Relaxed structures: Mg4ZnO5

One point defect at a time was put into Mg4ZnO5: O vacancy (site 3 of 3); Zn-on-Mg antisite (site 2 of 2); Zn vacancy. The perfect cell has 40 atoms. Its lattice was held, and the atoms relaxed.

A neutral O vacancy (site 3 of 3) in Mg4ZnO5 (R-3m), 40-atom cell, relaxed in r2SCAN (VASP):
{"group": "R-3m", "cell": {"a": 5.958, "c": 36.458}, "sites": [["Mg", "6c", 0, 0, 0.0995], ["Mg", "6c", 0, 0, 0.3002], ["Mg", "18h", 0.0002, 0.5001, 0.9002], ["Mg", "18h", 0.0015, 0.5007, 0.2999], ["O", "6c", 0, 0, 0.2012], ["O", "6c", 0, 0, 0.3998], ["O", "9e", 0, 0.5, 0], ["O", "18h", 0.0001, 0.5, 0.2013], ["O", "18h", 0.0009, 0.5004, 0.4], ["Zn", "3b", 0, 0, 0.5], ["Zn", "9d", 0, 0.5, 0.5]]}

A neutral O vacancy (site 3 of 3) in Mg4ZnO5 (R-3m), 40-atom cell, relaxed in PBEsol (VASP):
{"group": "R-3m", "cell": {"a": 5.977, "c": 36.518}, "sites": [["Mg", "6c", 0, 0, 0.1999], ["Mg", "6c", 0, 0, 0.4002], ["Mg", "18h", 0.0002, 0.5001, 0.4], ["Mg", "18h", 0.0014, 0.5007, 0.7998], ["O", "6c", 0, 0, 0.1001], ["O", "6c", 0, 0, 0.2991], ["O", "9d", 0, 0.5, 0.5], ["O", "18h", 0.0001, 0.5, 0.7011], ["O", "18h", 0.0008, 0.5004, 0.9001], ["Zn", "3a", 0, 0, 0], ["Zn", "9e", 0, 0.5, 0]]}

A neutral Zn-on-Mg antisite (site 2 of 2) in Mg4ZnO5 (R-3m), 40-atom cell, relaxed in r2SCAN (VASP):
{"group": "R3m", "cell": {"a": 5.958, "c": 36.458}, "sites": [["Mg", "3a", 0, 0, 0.4005], ["Mg", "3a", 0, 0, 0.6001], ["Mg", "3a", 0, 0, 0.7996], ["Mg", "9b", 0.0001, 0.5, 0.1998], ["Mg", "9b", 0.0002, 0.5001, 0.8002], ["Mg", "9b", 0.1668, 0.3335, 0.7338], ["Mg", "9b", 0.1668, 0.3336, 0.9328], ["O", "3a", 0, 0, 0.1004], ["O", "3a", 0, 0, 0.2986], ["O", "3a", 0, 0, 0.5], ["O", "3a", 0, 0, 0.7014], ["O", "3a", 0, 0, 0.8996], ["O", "9b", 0.0003, 0.5001, 0.1002], ["O", "9b", 0.0042, 0.5021, 0.4995], ["O", "9b", 0.1667, 0.3334, 0.0347], ["O", "9b", 0.1669, 0.3338, 0.6321], ["O", "9b", 0.1688, 0.3375, 0.2335], ["Zn", "3a", 0, 0, 0.1998], ["Zn", "3a", 0, 0, 0], ["Zn", "9b", 0.0003, 0.5001, 0.0001]]}

A neutral Zn-on-Mg antisite (site 2 of 2) in Mg4ZnO5 (R-3m), 40-atom cell, relaxed in PBEsol (VASP):
{"group": "R3m", "cell": {"a": 5.977, "c": 36.518}, "sites": [["Mg", "3a", 0, 0, 0.2005], ["Mg", "3a", 0, 0, 0.3997], ["Mg", "3a", 0, 0, 0.5997], ["Mg", "9b", 0.0002, 0.5001, 0.5998], ["Mg", "9b", 0.0003, 0.5002, 0.4004], ["Mg", "9b", 0.1667, 0.3334, 0.1334], ["Mg", "9b", 0.1668, 0.3337, 0.5332], ["O", "3a", 0, 0, 0.1003], ["O", "3a", 0, 0, 0.2989], ["O", "3a", 0, 0, 0.4999], ["O", "3a", 0, 0, 0.7012], ["O", "3a", 0, 0, 0.8997], ["O", "9b", 0, 0.5, 0.2988], ["O", "9b", 0.0004, 0.5002, 0.701], ["O", "9b", 0.004, 0.502, 0.0998], ["O", "9b", 0.1668, 0.3336, 0.2332], ["O", "9b", 0.1686, 0.3373, 0.8338], ["Zn", "3a", 0, 0, 0], ["Zn", "3a", 0, 0, 0.8001], ["Zn", "9b", 0.1668, 0.3337, 0.3333]]}

A neutral Zn vacancy in Mg4ZnO5 (R-3m), 40-atom cell, spin-polarized, relaxed in r2SCAN (VASP):
{"group": "R-3m", "cell": {"a": 5.958, "c": 36.458}, "sites": [["Mg", "6c", 0, 0, 0.2004], ["Mg", "6c", 0, 0, 0.4015], ["Mg", "18h", 0.0001, 0.5001, 0.1999], ["Mg", "18h", 0.0044, 0.5022, 0.601], ["O", "3b", 0, 0, 0.5], ["O", "6c", 0, 0, 0.0992], ["O", "6c", 0, 0, 0.2986], ["O", "9d", 0, 0.5, 0.5], ["O", "18h", 0.001, 0.5005, 0.8997], ["O", "18h", 0.0193, 0.5097, 0.2988], ["Zn", "9e", 0, 0.5, 0]]}
